Relaxed structures from a DFT study of GaAs (F-43m) with Ge on 1.56% of the Ga sites (3.4×10²⁰ cm⁻³); periodic array of neutral dopants, at the undoped r2SCAN lattice

They can include metastable forms, forms that only their symmetry keeps from distorting, and reference structures, such as a clean host or a free molecule. Many lattices were held, and may come from another functional.

A doped cell (64 As, 63 Ga and 1 Ge atoms), relaxed in r2SCAN on the undoped crystal's lattice:
128
Lattice="0 11.336 11.336 11.336 0 11.336 11.336 11.336 0" pbc="T T T"
Ge 0 0 0
Ga 5.668 5.668 0
As 1.435 1.435 1.435
As 4.25 4.25 1.418
As 7.086 7.086 1.418
As 9.901 9.901 1.435
Ga 5.668 2.834 2.834
Ga 2.834 5.668 2.834
Ga 8.502 5.668 2.834
Ga 5.668 8.502 2.834
As 4.25 1.418 4.25
As 1.418 4.25 4.25
As 7.085 4.251 4.251
As 4.251 7.085 4.251
As 9.918 7.086 4.25
As 7.086 9.918 4.25
As 12.754 9.918 4.259
As 9.918 12.754 4.259
Ga 5.668 0 5.668
Ga 2.834 2.834 5.668
Ga 8.502 2.834 5.668
Ga 0 5.668 5.668
Ga 5.668 5.668 5.668
Ga 11.336 5.668 5.668
Ga 2.834 8.502 5.668
Ga 8.502 8.502 5.668
Ga 5.668 11.336 5.668
Ga 11.336 11.336 5.675
As 7.086 1.418 7.086
As 4.251 4.251 7.085
As 9.918 4.25 7.086
As 1.418 7.086 7.086
As 7.085 7.085 7.085
As 12.752 7.085 7.085
As 4.25 9.918 7.086
As 9.918 9.918 7.086
As 15.587 9.92 7.085
As 7.085 12.752 7.085
As 12.754 12.754 7.086
As 9.92 15.587 7.085
Ga 5.668 2.834 8.502
Ga 2.834 5.668 8.502
Ga 8.502 5.668 8.502
Ga 5.668 8.502 8.502
Ga 11.337 8.503 8.503
Ga 8.503 11.337 8.503
Ga 14.169 11.335 8.503
Ga 11.335 14.169 8.503
As 9.901 1.435 9.901
As 7.086 4.25 9.918
As 12.754 4.259 9.918
As 4.25 7.086 9.918
As 9.918 7.086 9.918
As 15.587 7.085 9.92
As 1.435 9.901 9.901
As 7.086 9.918 9.918
As 12.753 9.919 9.919
As 18.413 9.918 9.918
As 4.259 12.754 9.918
As 9.919 12.753 9.919
As 15.586 12.754 9.918
As 7.085 15.587 9.92
As 12.754 15.586 9.918
As 9.918 18.413 9.918
Ga 5.668 5.668 11.336
Ga 11.336 5.675 11.336
Ga 8.503 8.503 11.337
Ga 14.169 8.503 11.335
Ga 5.675 11.336 11.336
Ga 11.336 11.336 11.336
Ga 16.997 11.336 11.336
Ga 8.503 14.169 11.335
Ga 14.169 14.169 11.337
Ga 11.336 16.997 11.336
Ga 19.827 14.181 11.355
Ga 14.181 19.827 11.355
As 9.918 4.259 12.754
As 7.085 7.085 12.752
As 12.754 7.086 12.754
As 4.259 9.918 12.754
As 9.919 9.919 12.753
As 15.586 9.918 12.754
As 7.086 12.754 12.754
As 12.753 12.753 12.753
As 18.413 12.754 12.754
As 9.918 15.586 12.754
As 15.587 15.587 12.752
As 12.754 18.413 12.754
Ga 11.335 8.503 14.169
Ga 8.503 11.335 14.169
Ga 14.169 11.337 14.169
Ga 19.827 11.355 14.181
Ga 11.337 14.169 14.169
Ga 17 14.174 14.174
Ga 22.653 14.181 14.181
Ga 14.174 17 14.174
Ga 19.834 17.008 14.174
Ga 11.355 19.827 14.181
Ga 17.008 19.834 14.174
Ga 14.181 22.653 14.181
As 9.92 7.085 15.587
As 7.085 9.92 15.587
As 12.754 9.918 15.586
As 9.918 12.754 15.586
As 15.587 12.752 15.587
As 12.752 15.587 15.587
As 18.421 15.587 15.587
As 15.587 18.421 15.587
Ga 11.336 11.336 16.997
Ga 14.174 14.174 17
Ga 19.834 14.174 17.008
Ga 17.004 17.004 17.004
Ga 14.174 19.834 17.008
Ga 19.834 19.834 17
As 9.918 9.918 18.413
As 12.754 12.754 18.413
As 15.587 15.587 18.421
As 18.421 18.421 18.421
Ga 14.181 11.355 19.827
Ga 11.355 14.181 19.827
Ga 17.008 14.174 19.834
Ga 14.174 17.008 19.834
Ga 19.834 17 19.834
Ga 17 19.834 19.834
Ga 22.653 19.827 19.827
Ga 19.827 22.653 19.827
Ga 14.181 14.181 22.653
Ga 19.827 19.827 22.653
